Computed properties of LaTa2Ge2 (I4/mmm)

The starting structure is a calculated one from the Alexandria database (agm002922910).

Method
The geometry is from r2SCAN (our DFT code, 500 eV cutoff) under symmetry constraints. Values from PBEsol (our DFT code) follow a separate relaxation.

Computing times, on virtual CPUs of a shared AMD EPYC server
Method | k-points | One run
r2SCAN (our DFT code) | 9×9×9 | 23 s on 1 CPU
PBEsol (our DFT code) | 9×9×9 | 28 s on 1 CPU
mBEEF (VASP) | 9×9×9 | not given
SCAN (GPAW) | 9×9×9 | not given
HSE06 (our DFT code) | 7×7×7 | 40 s on 4 CPUs
One run is the wall time to compute the 5-atom cell from scratch, at fixed geometry with those k-points, plus any analysis of its bands, orbitals and charges, which differs between methods.

The plasma energy is the unscreened one, from the bands' slopes on the Fermi surface, which was sampled on a fine grid of its own, and not on the k-mesh. It is not the plasmon's energy, which is shifted by transitions between bands. Among metals that have been measured, Drude fits to optical data mostly come within 10% of such values for simple and noble metals. They are up to about 40% lower for transition metals and their compounds, and lower still for strongly correlated ones. The mean over directions is a root mean square, and can be far from the value in any one direction: here the values in the basal plane and along c differ by a factor of up to 2.1. Spin-orbit coupling can matter with Ta: in tests on metals with 5d elements, it lowered the plasma energy by 5% typically and 17% at most. The resistivity is only the part that phonons cause in a perfect, ordered crystal, by the Boltzmann equation with harmonic phonons and no thermal expansion. In tests, half of 74 compounds measured 1.1 to 2 times r2SCAN's value, or 1.2 to 2.1 times PBEsol's, in part from their defects. A quarter measured more, carbides often several times as much, and a few about a third less than was computed. Spin-orbit coupling is left out, and can matter with Ta: in tests with Ta, W, Re, Ir and Pt, leaving it out put the resistivity 4 to 36% low. The mean over directions is the inverse of the mean conductivity, and is near a polycrystal's value.

Structure
The crystal is tetragonal (I4/mmm). Its primitive cell in POSCAR format:
LaTa2Ge2
1.0
-4.1152 0 0
0 4.1152 0
2.0576 -2.0576 -6.112
Ge La Ta
2 1 2
Direct
0.608 0.608 0.216
0.392 0.392 0.784
0 0 0
0.75 0.25 0.5
0.25 0.75 0.5

Stability
At 0 K, r2SCAN finds no imaginary vibration in a supercell of 135 atoms.

Properties
Property | Method and value
Formation energy (eV/atom) | r2SCAN gives −0.593, PBEsol gives −0.564
Volume per atom (Å³) | r2SCAN gives 20.70, PBEsol gives 20.14
Resistivity from phonons at 300 K (mean over directions), in μΩ cm | r2SCAN gives 15.9, PBEsol gives 15.3
Drude plasma energy (mean over directions), in eV | r2SCAN gives 3.72, PBEsol gives 3.85

It has no band gap in r2SCAN, and the states at the Fermi level are mainly Ta d and La d. It has none in HSE06 either.